Relaxed structures: NiPdSi

Films of NiPdSi with (110) faces were cut to different thicknesses. Each has the bulk's composition, and bare surfaces. The in-plane lattice was held at the bulk's, and all atoms relaxed.

The (110) surface of NiPdSi (F-43m), 3.9 Å film, relaxed in PBE (Quantum ESPRESSO):
6
Lattice="3.917 0 0 0 5.5395 0 0 0 14.9591" pbc="T T F"
Pd 0 1.41 6.446
Si 1.959 2.833 6.519
Ni 0 4.067 6.696
Ni 1.959 1.297 8.263
Si 0 0.063 8.44
Pd 1.959 4.18 8.513

The (110) surface of NiPdSi (F-43m), 5.9 Å film, relaxed in PBE (Quantum ESPRESSO):
9
Lattice="3.917 0 0 0 5.5395 0 0 0 16.9182" pbc="T T F"
Pd 0 1.39 6.516
Si 1.959 2.804 6.511
Ni 0 4.028 6.696
Si 0 0.055 8.459
Ni 1.959 1.421 8.459
Pd 1.959 4.236 8.459
Ni 0 4.028 10.222
Pd 0 1.39 10.403
Si 1.959 2.804 10.408

The (110) surface of NiPdSi (F-43m), 7.8 Å film, relaxed in PBE (Quantum ESPRESSO):
12
Lattice="3.917 0 0 0 5.5395 0 0 0 18.8773" pbc="T T F"
Pd 0 1.398 6.508
Si 1.959 2.8 6.48
Ni 0 4.025 6.69
Si 0 0.031 8.437
Ni 1.959 1.404 8.46
Pd 1.959 4.19 8.502
Pd 0 1.42 10.376
Si 1.959 2.801 10.44
Ni 0 4.174 10.417
Ni 1.959 1.256 12.187
Si 0 0.03 12.397
Pd 1.959 4.168 12.369

The (110) surface of NiPdSi (F-43m), 9.8 Å film, relaxed in PBE (Quantum ESPRESSO):
15
Lattice="3.917 0 0 0 5.5395 0 0 0 20.8364" pbc="T T F"
Pd 0 1.393 6.504
Si 1.959 2.8 6.473
Ni 0 4.028 6.681
Si 0 0.03 8.428
Ni 1.959 1.402 8.45
Pd 1.959 4.187 8.49
Pd 0 1.384 10.418
Si 1.959 2.775 10.418
Ni 0 4.169 10.418
Pd 1.959 4.187 12.347
Si 0 0.03 12.408
Ni 1.959 1.402 12.386
Ni 0 4.028 14.155
Pd 0 1.393 14.332
Si 1.959 2.8 14.363
